Relaxed structures: Au7AgCuSn3

In Au7AgCuSn3, every Cu atom was replaced by Co or Pd. Each began in the structure of Au7AgCuSn3, and the atoms and the lattice relaxed within its symmetry.

Au7AgCoSn3 (Imm2), spin-polarized, relaxed in PBEsol:
{"group": "Imm2", "cell": {"a": 4.109, "b": 4.136, "c": 25.009}, "sites": [["Ag", "2a", 0, 0, 0.1699], ["Au", "2a", 0, 0, 0.5003], ["Au", "2a", 0, 0, 0.8289], ["Au", "2b", 0, 0.5, 0.0881], ["Au", "2b", 0, 0.5, 0.4126], ["Au", "2b", 0, 0.5, 0.5864], ["Au", "2b", 0, 0.5, 0.7487], ["Au", "2b", 0, 0.5, 0.914], ["Co", "2b", 0, 0.5, 0.2512], ["Sn", "2a", 0, 0, 0.3248], ["Sn", "2a", 0, 0, 0.6754], ["Sn", "2a", 0, 0, 0.9999]]}

Au7AgPdSn3 (Imm2), relaxed in PBEsol:
{"group": "Imm2", "cell": {"a": 4.185, "b": 4.2, "c": 24.697}, "sites": [["Ag", "2b", 0, 0.5, 0.1674], ["Au", "2a", 0, 0, 0.0861], ["Au", "2a", 0, 0, 0.4148], ["Au", "2a", 0, 0, 0.5852], ["Au", "2a", 0, 0, 0.749], ["Au", "2a", 0, 0, 0.9155], ["Au", "2b", 0, 0.5, 0.5004], ["Au", "2b", 0, 0.5, 0.8323], ["Pd", "2a", 0, 0, 0.2497], ["Sn", "2b", 0, 0.5, 0.3284], ["Sn", "2b", 0, 0.5, 0.6713], ["Sn", "2b", 0, 0.5, 0.9999]]}
